Relaxed structures: TaNb4VC3

In TaNb4VC3, one C atom in 12 (next to 3 Nb and 3 V) was replaced by B or Ge. All runs used one cell of 36 atoms, in which the atoms and the lattice relaxed.

TaNb4VC3 (P3m1), relaxed in r2SCAN:
{"group": "P3m1", "cell": {"a": 3.097, "c": 14.68}, "sites": [["C", "1a", 0, 0, 0.3334], ["C", "1a", 0, 0, 0.6766], ["C", "1a", 0, 0, 0.9943], ["Nb", "1b", "1/3", "2/3", 0.0801], ["Nb", "1b", "1/3", "2/3", 0.4201], ["Nb", "1c", "2/3", "1/3", 0.5897], ["Nb", "1c", "2/3", "1/3", 0.9088], ["Ta", "1c", "2/3", "1/3", 0.2486], ["V", "1b", "1/3", "2/3", 0.7484]]}

TaNb4VC3 (P3m1), relaxed in r2SCAN+SOC:
{"group": "P3m1", "cell": {"a": 3.097, "c": 14.679}, "sites": [["C", "1a", 0, 0, 0.0056], ["C", "1a", 0, 0, 0.3234], ["C", "1a", 0, 0, 0.6666], ["Nb", "1b", "1/3", "2/3", 0.58], ["Nb", "1b", "1/3", "2/3", 0.9198], ["Nb", "1c", "2/3", "1/3", 0.0912], ["Nb", "1c", "2/3", "1/3", 0.4104], ["Ta", "1c", "2/3", "1/3", 0.7514], ["V", "1b", "1/3", "2/3", 0.2516]]}

TaNb4VC3 (P3m1), relaxed in HSE03:
{"group": "P3m1", "cell": {"a": 3.081, "c": 14.628}, "sites": [["C", "1b", "1/3", "2/3", 0.334], ["C", "1b", "1/3", "2/3", 0.6774], ["C", "1b", "1/3", "2/3", 0.9939], ["Nb", "1a", 0, 0, 0.5899], ["Nb", "1a", 0, 0, 0.9087], ["Nb", "1c", "2/3", "1/3", 0.0793], ["Nb", "1c", "2/3", "1/3", 0.4199], ["Ta", "1a", 0, 0, 0.2487], ["V", "1c", "2/3", "1/3", 0.7482]]}

TaNb4VC3 (P3m1), relaxed in HSE06:
{"group": "P3m1", "cell": {"a": 3.079, "c": 14.621}, "sites": [["C", "1a", 0, 0, 0.0061], ["C", "1a", 0, 0, 0.3226], ["C", "1a", 0, 0, 0.666], ["Nb", "1b", "1/3", "2/3", 0.0913], ["Nb", "1b", "1/3", "2/3", 0.4101], ["Nb", "1c", "2/3", "1/3", 0.58], ["Nb", "1c", "2/3", "1/3", 0.9208], ["Ta", "1b", "1/3", "2/3", 0.7513], ["V", "1c", "2/3", "1/3", 0.2518]]}

B substituting for C (next to 3 Nb and 3 V) in TaNb4VC3 (P3m1), 1 in 12, relaxed in r2SCAN:
{"group": "P3m1", "cell": {"a": 6.202, "c": 14.706}, "sites": [["B", "1a", 0, 0, 0.679], ["C", "1a", 0, 0, 0.3328], ["C", "1a", 0, 0, 0.9944], ["C", "3d", 0.5, 0, 0.3329], ["C", "3d", 0.5, 0.0001, 0.6763], ["C", "3d", 0.5001, 0.0002, 0.9948], ["Nb", "1b", "1/3", "2/3", 0.5888], ["Nb", "1b", "1/3", "2/3", 0.9097], ["Nb", "1c", "2/3", "1/3", 0.0803], ["Nb", "1c", "2/3", "1/3", 0.4193], ["Nb", "3d", 0.1666, 0.3331, 0.0803], ["Nb", "3d", 0.1666, 0.3332, 0.4193], ["Nb", "3d", 0.3333, 0.1666, 0.9092], ["Nb", "3d", 0.3347, 0.1673, 0.5884], ["Ta", "1b", "1/3", "2/3", 0.2484], ["Ta", "3d", 0.3334, 0.1667, 0.2483], ["V", "1c", "2/3", "1/3", 0.7482], ["V", "3d", 0.1718, 0.3436, 0.7501]]}

B substituting for C (next to 3 Nb and 3 V) in TaNb4VC3 (P3m1), 1 in 12, relaxed in PBEsol:
{"group": "P3m1", "cell": {"a": 6.159, "c": 14.607}, "sites": [["B", "1a", 0, 0, 0.6791], ["C", "1a", 0, 0, 0.3332], ["C", "1a", 0, 0, 0.9943], ["C", "3d", 0.5, 0.0001, 0.3334], ["C", "3d", 0.5001, 0.0003, 0.9946], ["C", "3d", 0.5002, 0.0003, 0.6762], ["Nb", "1b", "1/3", "2/3", 0.5894], ["Nb", "1b", "1/3", "2/3", 0.9095], ["Nb", "1c", "2/3", "1/3", 0.0799], ["Nb", "1c", "2/3", "1/3", 0.4195], ["Nb", "3d", 0.1665, 0.333, 0.4194], ["Nb", "3d", 0.1666, 0.3331, 0.0799], ["Nb", "3d", 0.3333, 0.1666, 0.9091], ["Nb", "3d", 0.3349, 0.1675, 0.5886], ["Ta", "1b", "1/3", "2/3", 0.2484], ["Ta", "3d", 0.3335, 0.1668, 0.2483], ["V", "1c", "2/3", "1/3", 0.7478], ["V", "3d", 0.1722, 0.3443, 0.7502]]}

B substituting for C (next to 3 Nb and 3 V) in TaNb4VC3 (P3m1), 1 in 12, relaxed in r2SCAN+SOC:
{"group": "P3m1", "cell": {"a": 6.2, "c": 14.707}, "sites": [["B", "1a", 0, 0, 0.679], ["C", "1a", 0, 0, 0.3327], ["C", "1a", 0, 0, 0.9945], ["C", "3d", 0.5, 0, 0.3329], ["C", "3d", 0.5, 0.0001, 0.6763], ["C", "3d", 0.5001, 0.0002, 0.9948], ["Nb", "1b", "1/3", "2/3", 0.5887], ["Nb", "1b", "1/3", "2/3", 0.9098], ["Nb", "1c", "2/3", "1/3", 0.0804], ["Nb", "1c", "2/3", "1/3", 0.4192], ["Nb", "3d", 0.1666, 0.3331, 0.0804], ["Nb", "3d", 0.1666, 0.3332, 0.4193], ["Nb", "3d", 0.3333, 0.1666, 0.9093], ["Nb", "3d", 0.3347, 0.1673, 0.5884], ["Ta", "1b", "1/3", "2/3", 0.2483], ["Ta", "3d", 0.3334, 0.1667, 0.2483], ["V", "1c", "2/3", "1/3", 0.7482], ["V", "3d", 0.1718, 0.3437, 0.7501]]}

B substituting for C (next to 3 Nb and 3 V) in TaNb4VC3 (P3m1), 1 in 12, relaxed in HSE03:
{"group": "P3m1", "cell": {"a": 6.171, "c": 14.654}, "sites": [["B", "1a", 0, 0, 0.6798], ["C", "1a", 0, 0, 0.3334], ["C", "1a", 0, 0, 0.994], ["C", "3d", 0.0001, 0.5, 0.6771], ["C", "3d", 0.5, 0, 0.3334], ["C", "3d", 0.5001, 0.0002, 0.9944], ["Nb", "1b", "1/3", "2/3", 0.5889], ["Nb", "1b", "1/3", "2/3", 0.9098], ["Nb", "1c", "2/3", "1/3", 0.0796], ["Nb", "1c", "2/3", "1/3", 0.419], ["Nb", "3d", 0.1665, 0.3331, 0.0795], ["Nb", "3d", 0.1667, 0.3334, 0.4192], ["Nb", "3d", 0.3333, 0.1666, 0.9091], ["Nb", "3d", 0.335, 0.1675, 0.5885], ["Ta", "1b", "1/3", "2/3", 0.2484], ["Ta", "3d", 0.3333, 0.1667, 0.2483], ["V", "1c", "2/3", "1/3", 0.7481], ["V", "3d", 0.1719, 0.3438, 0.7501]]}

B substituting for C (next to 3 Nb and 3 V) in TaNb4VC3 (P3m1), 1 in 12, relaxed in HSE06:
{"group": "P3m1", "cell": {"a": 6.167, "c": 14.646}, "sites": [["B", "1a", 0, 0, 0.6799], ["C", "1a", 0, 0, 0.3334], ["C", "1a", 0, 0, 0.994], ["C", "3d", 0.0001, 0.5001, 0.6771], ["C", "3d", 0.5, 0, 0.3334], ["C", "3d", 0.5001, 0.0002, 0.9943], ["Nb", "1b", "1/3", "2/3", 0.5889], ["Nb", "1b", "1/3", "2/3", 0.9098], ["Nb", "1c", "2/3", "1/3", 0.0796], ["Nb", "1c", "2/3", "1/3", 0.419], ["Nb", "3d", 0.1665, 0.3331, 0.0795], ["Nb", "3d", 0.1667, 0.3334, 0.4193], ["Nb", "3d", 0.3333, 0.1666, 0.9091], ["Nb", "3d", 0.335, 0.1675, 0.5885], ["Ta", "1b", "1/3", "2/3", 0.2484], ["Ta", "3d", 0.3333, 0.1667, 0.2483], ["V", "1c", "2/3", "1/3", 0.7482], ["V", "3d", 0.1718, 0.3437, 0.7501]]}
